Relaxed structures: SrO2

The crystal structure of SrO2 was changed from C2/c to Pnma, Immm or P42/mnm. The composition was held, and the atoms and the lattice relaxed within each structure's symmetry.

SrO2 (C2/c), relaxed in HSE06 (our DFT code):
{"group": "C2/c", "cell": {"a": 7.145, "b": 3.866, "c": 7.429, "beta": 117.69}, "sites": [["O", "8f", 0.2411, 0.1545, 0.0811], ["Sr", "4e", 0, 0.1494, 0.25]]}

SrO2 (C2/c), relaxed in LDA (Quantum ESPRESSO):
{"group": "C2/c", "cell": {"a": 7.099, "b": 3.739, "c": 7.271, "beta": 118.73}, "sites": [["O", "8f", 0.2343, 0.1635, 0.083], ["Sr", "4e", 0, 0.1644, 0.25]]}

SrO2 (Cmcm), relaxed in HSE06 (our DFT code):
{"group": "Cmcm", "cell": {"a": 5.14, "b": 8.282, "c": 4.893}, "sites": [["O", "8g", 0.1433, 0.1338, 0.25], ["Sr", "4c", 0, 0.1592, 0.75]]}

SrO2 (Cmcm), relaxed in BEEF-vdW (VASP):
{"group": "Cmcm", "cell": {"a": 5.01, "b": 8.664, "c": 4.984}, "sites": [["O", "8g", 0.1529, 0.1313, 0.25], ["Sr", "4c", 0, 0.1533, 0.75]]}

SrO2 (Cmcm), relaxed in LDA (Quantum ESPRESSO):
{"group": "Cmcm", "cell": {"a": 5.203, "b": 7.885, "c": 4.8}, "sites": [["O", "8g", 0.1419, 0.1346, 0.25], ["Sr", "4c", 0, 0.1673, 0.75]]}

SrO2 (Immm), relaxed in BEEF-vdW (VASP):
{"group": "Immm", "cell": {"a": 4.281, "b": 4.514, "c": 4.977}, "sites": [["O", "4h", 0, 0.1691, 0.5], ["Sr", "2a", 0, 0, 0]]}

SrO2 (Immm), relaxed in LDA (Quantum ESPRESSO):
{"group": "Immm", "cell": {"a": 4.154, "b": 4.305, "c": 4.81}, "sites": [["O", "4h", 0, 0.172, 0.5], ["Sr", "2a", 0, 0, 0]]}

SrO2 (P42/mnm), unstable to distortion according to a learned potential, relaxed in HSE06 (our DFT code):
{"group": "P4_2/mnm", "cell": {"a": 4.337, "c": 4.86}, "sites": [["O", "4f", 0.1174, 0.8826, 0.5], ["Sr", "2a", 0, 0, 0]]}

SrO2 (P42/mnm), unstable to distortion according to a learned potential, relaxed in PBEsol (our DFT code):
{"group": "P4_2/mnm", "cell": {"a": 4.297, "c": 4.84}, "sites": [["O", "4f", 0.1193, 0.8807, 0.5], ["Sr", "2a", 0, 0, 0]]}

SrO2 (P42/mnm), unstable to distortion according to a learned potential, relaxed in r2SCAN (our DFT code):
{"group": "P4_2/mnm", "cell": {"a": 4.335, "c": 4.87}, "sites": [["O", "4f", 0.119, 0.881, 0.5], ["Sr", "2a", 0, 0, 0]]}

SrO2 (P42/mnm), unstable to distortion according to a learned potential, relaxed in BEEF-vdW (VASP):
{"group": "P4_2/mnm", "cell": {"a": 4.429, "c": 4.937}, "sites": [["O", "4f", 0.1191, 0.8809, 0.5], ["Sr", "2a", 0, 0, 0]]}

SrO2 (P42/mnm), unstable to distortion according to a learned potential, relaxed in LDA (Quantum ESPRESSO):
{"group": "P4_2/mnm", "cell": {"a": 4.241, "c": 4.79}, "sites": [["O", "4f", 0.1202, 0.8798, 0.5], ["Sr", "2a", 0, 0, 0]]}
